Computed properties of CsRbF4 (I41/amd)

This crystal was built from CsF2 (I4/mmm) by replacing 50% of the Cs by Rb in an ordered pattern, then rearranging the Rb and Cs atoms into a pattern of space group I41/amd.

How was it computed?
We optimised the atoms and lattice with plane-wave r2SCAN in our DFT code, keeping the symmetry. We then ran the hybrid HSE06 (our DFT code) on the result. For comparison we relaxed it with PBEsol (our DFT code) and the machine-learned potential PET-MAD-S 1.6.

Computing times, on virtual CPUs of a shared AMD EPYC server
Method | k-points | One run
r2SCAN (our DFT code) | 5×5×5 | 70 s on 2 CPUs
r2SCAN (GPAW) | 5×5×5 | not given
PBEsol (our DFT code) | 5×5×5 | 90 s on 1 CPU
MS-B86bl (VASP) | 5×5×5 | not given
r2SCAN+SOC (our DFT code) | 5×5×5 | 3.8 min on 4 CPUs
HSE06 (our DFT code) | 5×5×5 | 3.2 min on 12 CPUs
PET-MAD-S 1.6 | n/a | under 1 s on 1 CPU
One run is the wall time to compute the 24-atom cell from scratch, at fixed geometry with those k-points, plus any analysis of its bands, orbitals and charges, which differs between methods.

What does the calculation predict?
Band gap (eV): r2SCAN gives 0.55, HSE06 gives 0.77, PBEsol gives 0.65
Formation energy (eV/atom): r2SCAN gives −1.870, PBEsol gives −1.784, PET-MAD-S 1.6 gives −1.859
Volume per atom (Å³): r2SCAN gives 19.25, PBEsol gives 18.85, PET-MAD-S 1.6 gives 20.48
Bulk modulus (GPa): PBEsol gives 22, PET-MAD-S 1.6 gives 17
Harmonic-mean hole mass (m_e): HSE06 gives 0.83
Shear modulus (GPa): PBEsol gives 14, PET-MAD-S 1.6 gives 10
Debye temperature from elasticity (K): PBEsol gives 224, PET-MAD-S 1.6 gives 188

In r2SCAN the gap is nearly direct in this ordered cell; the valence edge is mainly F p; the conduction edge is mainly F p.

What is known of its stability?
At 0 K, PBEsol finds no imaginary vibration at the zone centre.

Where are the atoms?
Tetragonal, I41/amd (No. 141, origin choice 1), with a = 7.993 Å, c = 14.467 Å
F 16h (0.259, 0, 0.1815), 16h (0.259, 0, 0.0378)
Rb 8d (1/4, 0, 0.3750)
Cs 8c (0, 1/4, 0.1250)